Relaxed structures: Cd3Hg2Se2Te3

Biaxial strain was applied to Cd3Hg2Se2Te3 in the (001) plane. Positive strain is tensile. Indices refer to the conventional cell of the ordered crystal (Cm). On the hexagonal axes of the simpler crystal in which Se and Te aren't told apart, (001) is of the type {0001}. The atoms and the rest of the lattice relaxed, so that the only stress is the imposed one.

Cd3Hg2Se2Te3 (Cm), -0.8% biaxial strain in the (001) plane, relaxed in r2SCAN (VASP):
{"group": "Cm", "cell": {"a": 7.789, "b": 4.497, "c": 18.758, "beta": 97.96}, "sites": [["Cd", "2a", 0.0002, 0, 0.0008], ["Cd", "2a", 0.2981, 0.5, 0.3941], ["Cd", "2a", 0.3951, 0, 0.1851], ["Hg", "2a", 0.1045, 0.5, 0.8135], ["Hg", "2a", 0.201, 0, 0.6029], ["Se", "2a", 0.3474, 0, 0.0424], ["Se", "2a", 0.4525, 0.5, 0.8575], ["Te", "2a", 0.0535, 0.5, 0.6606], ["Te", "2a", 0.1504, 0, 0.451], ["Te", "2a", 0.2474, 0.5, 0.2421]]}

Cd3Hg2Se2Te3 (Cm), -0.8% biaxial strain in the (001) plane, relaxed in PBEsol (VASP) (doubtful: it relaxed to a cell whose proportions differ from the given one's by over 8%):
{"group": "Cm", "cell": {"a": 7.72, "b": 4.456, "c": 18.595, "beta": 97.96}, "sites": [["Cd", "2a", 0.0003, 0, 0.0009], ["Cd", "2a", 0.2979, 0.5, 0.3941], ["Cd", "2a", 0.3953, 0, 0.1854], ["Hg", "2a", 0.1044, 0.5, 0.8134], ["Hg", "2a", 0.201, 0, 0.6027], ["Se", "2a", 0.3475, 0, 0.0425], ["Se", "2a", 0.4524, 0.5, 0.8573], ["Te", "2a", 0.0535, 0.5, 0.6605], ["Te", "2a", 0.1502, 0, 0.4509], ["Te", "2a", 0.2475, 0.5, 0.2423]]}

Cd3Hg2Se2Te3 (Cm), +0.8% biaxial strain in the (001) plane, relaxed in r2SCAN (VASP):
{"group": "Cm", "cell": {"a": 7.914, "b": 4.569, "c": 18.519, "beta": 98.2}, "sites": [["Cd", "2a", 0.1047, 0.5, 0.8139], ["Cd", "2a", 0.2016, 0, 0.6048], ["Cd", "2a", 0.4994, 0.5, 0.9982], ["Hg", "2a", 0.2985, 0.5, 0.3956], ["Hg", "2a", 0.395, 0, 0.185], ["Se", "2a", 0.0478, 0, 0.1435], ["Se", "2a", 0.153, 0.5, 0.9588], ["Te", "2a", 0.2531, 0, 0.7593], ["Te", "2a", 0.3501, 0.5, 0.5503], ["Te", "2a", 0.4468, 0, 0.3405]]}

Cd3Hg2Se2Te3 (Cm), +0.8% biaxial strain in the (001) plane, relaxed in PBEsol (VASP) (doubtful: it relaxed to a cell whose proportions differ from the given one's by over 8%):
{"group": "Cm", "cell": {"a": 7.844, "b": 4.528, "c": 18.353, "beta": 98.2}, "sites": [["Cd", "2a", 0.0006, 0, 0.0019], ["Cd", "2a", 0.2985, 0.5, 0.3952], ["Cd", "2a", 0.3954, 0, 0.1864], ["Hg", "2a", 0.105, 0.5, 0.8149], ["Hg", "2a", 0.2014, 0, 0.6042], ["Se", "2a", 0.347, 0, 0.0412], ["Se", "2a", 0.4521, 0.5, 0.8563], ["Te", "2a", 0.0531, 0.5, 0.6594], ["Te", "2a", 0.15, 0, 0.4496], ["Te", "2a", 0.247, 0.5, 0.2409]]}

Cd3Hg2Se2Te3 (Cm), +1.6% biaxial strain in the (001) plane, relaxed in r2SCAN (VASP):
{"group": "Cm", "cell": {"a": 7.977, "b": 4.605, "c": 18.403, "beta": 98.31}, "sites": [["Cd", "2a", 0.1045, 0.5, 0.8134], ["Cd", "2a", 0.2014, 0, 0.6042], ["Cd", "2a", 0.4993, 0.5, 0.9978], ["Hg", "2a", 0.2983, 0.5, 0.3949], ["Hg", "2a", 0.3948, 0, 0.1844], ["Se", "2a", 0.048, 0, 0.144], ["Se", "2a", 0.1532, 0.5, 0.9594], ["Te", "2a", 0.2533, 0, 0.7599], ["Te", "2a", 0.3503, 0.5, 0.5509], ["Te", "2a", 0.447, 0, 0.341]]}

Cd3Hg2Se2Te3 (Cm), +1.6% biaxial strain in the (001) plane, relaxed in PBEsol (VASP) (doubtful: it relaxed to a cell whose proportions differ from the given one's by over 8%):
{"group": "Cm", "cell": {"a": 7.906, "b": 4.564, "c": 18.237, "beta": 98.32}, "sites": [["Cd", "2a", 0.1044, 0.5, 0.8131], ["Cd", "2a", 0.2012, 0, 0.6043], ["Cd", "2a", 0.4993, 0.5, 0.9976], ["Hg", "2a", 0.2985, 0.5, 0.395], ["Hg", "2a", 0.3947, 0, 0.1844], ["Se", "2a", 0.048, 0, 0.1442], ["Se", "2a", 0.1532, 0.5, 0.9593], ["Te", "2a", 0.2533, 0, 0.7598], ["Te", "2a", 0.3502, 0.5, 0.551], ["Te", "2a", 0.4472, 0, 0.3412]]}

Cd3Hg2Se2Te3 (Cm), +1.6% biaxial strain in the (001) plane, other dimensions held, relaxed in r2SCAN (VASP):
{"group": "Cm", "cell": {"a": 7.977, "b": 4.605, "c": 18.647, "beta": 98.2}, "sites": [["Cd", "2a", 0.1046, 0.5, 0.8137], ["Cd", "2a", 0.2016, 0, 0.6047], ["Cd", "2a", 0.4995, 0.5, 0.9984], ["Hg", "2a", 0.2984, 0.5, 0.3956], ["Hg", "2a", 0.3951, 0, 0.1854], ["Se", "2a", 0.0478, 0, 0.1435], ["Se", "2a", 0.1529, 0.5, 0.9584], ["Te", "2a", 0.2531, 0, 0.7592], ["Te", "2a", 0.3501, 0.5, 0.5504], ["Te", "2a", 0.4468, 0, 0.3408]]}

Cd3Hg2Se2Te3 (Cm), +1.6% biaxial strain in the (001) plane, other dimensions held, relaxed in PBEsol (VASP) (doubtful: it relaxed to a cell whose proportions differ from the given one's by over 8%):
{"group": "Cm", "cell": {"a": 7.906, "b": 4.564, "c": 18.479, "beta": 98.21}, "sites": [["Cd", "2a", 0.1045, 0.5, 0.8134], ["Cd", "2a", 0.2013, 0, 0.6047], ["Cd", "2a", 0.4995, 0.5, 0.9983], ["Hg", "2a", 0.2987, 0.5, 0.3957], ["Hg", "2a", 0.3951, 0, 0.1855], ["Se", "2a", 0.0479, 0, 0.1437], ["Se", "2a", 0.1529, 0.5, 0.9584], ["Te", "2a", 0.253, 0, 0.759], ["Te", "2a", 0.3499, 0.5, 0.5504], ["Te", "2a", 0.4471, 0, 0.3409]]}
